Relaxed structures: GeO2

Superlattices of GeO2 and TiO2 were built with (001) interfaces. Each has n planes of Ge and then n of Ti, and n was varied. Each stands free: its atoms and lattice relaxed, so the two kinds of layer share one in-plane lattice. The two pure crystals are given unstrained, in the same structure.

GeO2 (P41212), relaxed in r2SCAN (VASP):
{"group": "P4_12_12", "cell": {"a": 4.981, "c": 7.101}, "sites": [["Ge", "4a", 0.1728, 0.1728, 0], ["O", "8b", 0.1692, 0.7745, 0.4581]]}

TiGeO4 (P21), 2 + 2 superlattice, relaxed in PBEsol (VASP):
{"group": "P2_1", "cell": {"a": 5.695, "b": 5.186, "c": 7.574, "beta": 90.3}, "sites": [["Ge", "2a", 0.0307, 0.6774, 0.6209], ["O", "2a", 0.0187, 0.3446, 0.5775], ["O", "2a", 0.1782, 0.2518, 0.2203], ["O", "2a", 0.3089, 0.747, 0.7046], ["O", "2a", 0.4847, 0.657, 0.0713], ["Ti", "2a", 0.4668, 0.3221, 0.1352]]}

TiGeO4 (P21), 2 + 2 superlattice, relaxed in HSE06 (VASP):
{"group": "P2_1", "cell": {"a": 5.747, "b": 5.326, "c": 7.752, "beta": 90.21}, "sites": [["Ge", "2a", 0.0167, 0.6898, 0.6191], ["O", "2a", 0.0073, 0.372, 0.5665], ["O", "2a", 0.2086, 0.2531, 0.2406], ["O", "2a", 0.2795, 0.748, 0.7206], ["O", "2a", 0.4946, 0.6272, 0.0584], ["Ti", "2a", 0.4819, 0.3099, 0.1359]]}

TiGeO4 (P21), 4 + 4 superlattice, relaxed in r2SCAN (VASP):
{"group": "P2_1", "cell": {"a": 5.158, "b": 5.381, "c": 14.604, "beta": 90.15}, "sites": [["Ge", "2a", 0.0705, 0.312, 0.6795], ["Ge", "2a", 0.4297, 0.7, 0.4419], ["O", "2a", 0.0017, 0.6189, 0.7079], ["O", "2a", 0.0102, 0.6315, 0.2259], ["O", "2a", 0.0717, 0.7176, 0.9091], ["O", "2a", 0.0969, 0.7238, 0.4198], ["O", "2a", 0.4033, 0.2863, 0.6572], ["O", "2a", 0.4271, 0.2778, 0.1675], ["O", "2a", 0.491, 0.3576, 0.9646], ["O", "2a", 0.4913, 0.3855, 0.464], ["Ti", "2a", 0.0874, 0.3124, 0.196], ["Ti", "2a", 0.4128, 0.6767, 0.9364]]}

TiGeO4 (P21), 4 + 4 superlattice, relaxed in PBEsol (VASP):
{"group": "P2_1", "cell": {"a": 5.215, "b": 5.471, "c": 14.862, "beta": 90.19}, "sites": [["Ge", "2a", 0.0655, 0.3011, 0.6771], ["Ge", "2a", 0.4348, 0.7047, 0.4431], ["O", "2a", 0.0027, 0.61, 0.2324], ["O", "2a", 0.0068, 0.0979, 0.2894], ["O", "2a", 0.0856, 0.7201, 0.9048], ["O", "2a", 0.1042, 0.7232, 0.421], ["O", "2a", 0.3958, 0.2884, 0.6538], ["O", "2a", 0.413, 0.2798, 0.1661], ["O", "2a", 0.4969, 0.3944, 0.4649], ["O", "2a", 0.4995, 0.3856, 0.9697], ["Ti", "2a", 0.0799, 0.3018, 0.1978], ["Ti", "2a", 0.4206, 0.693, 0.9356]]}

TiGeO4 (P21), 4 + 4 superlattice, relaxed in HSE06 (VASP):
{"group": "P2_1", "cell": {"a": 5.354, "b": 5.544, "c": 15.23, "beta": 90.17}, "sites": [["Ge", "2a", 0.054, 0.2928, 0.675], ["Ge", "2a", 0.4461, 0.7123, 0.4433], ["O", "2a", 0.0032, 0.5905, 0.2411], ["O", "2a", 0.0053, 0.0791, 0.2855], ["O", "2a", 0.1179, 0.7304, 0.897], ["O", "2a", 0.1306, 0.7347, 0.4167], ["O", "2a", 0.369, 0.2795, 0.6469], ["O", "2a", 0.3807, 0.2697, 0.1611], ["O", "2a", 0.4966, 0.4114, 0.4709], ["O", "2a", 0.499, 0.4046, 0.9758], ["Ti", "2a", 0.0648, 0.2927, 0.1996], ["Ti", "2a", 0.4358, 0.7023, 0.9347]]}

TiO2 (I41/amd), relaxed in r2SCAN (VASP):
{"group": "I4_1/amd", "origin": 2, "cell": {"a": 5.913, "c": 8.355}, "sites": [["O", "8c", 0, 0, 0], ["Ti", "4a", 0, 0.25, 0.875]]}

TiO2 (started in I41/amd), relaxed in PBEsol (VASP):
{"group": "Fd-3m", "origin": 2, "cell": {"a": 8.344}, "sites": [["O", "16c", 0, 0, 0], ["Ti", "8a", 0.125, 0.125, 0.125]]}

TiO2 (I41/amd), relaxed in HSE06 (VASP):
{"group": "I4_1/amd", "origin": 2, "cell": {"a": 5.883, "c": 8.315}, "sites": [["O", "8c", 0, 0, 0], ["Ti", "4a", 0, 0.25, 0.875]]}
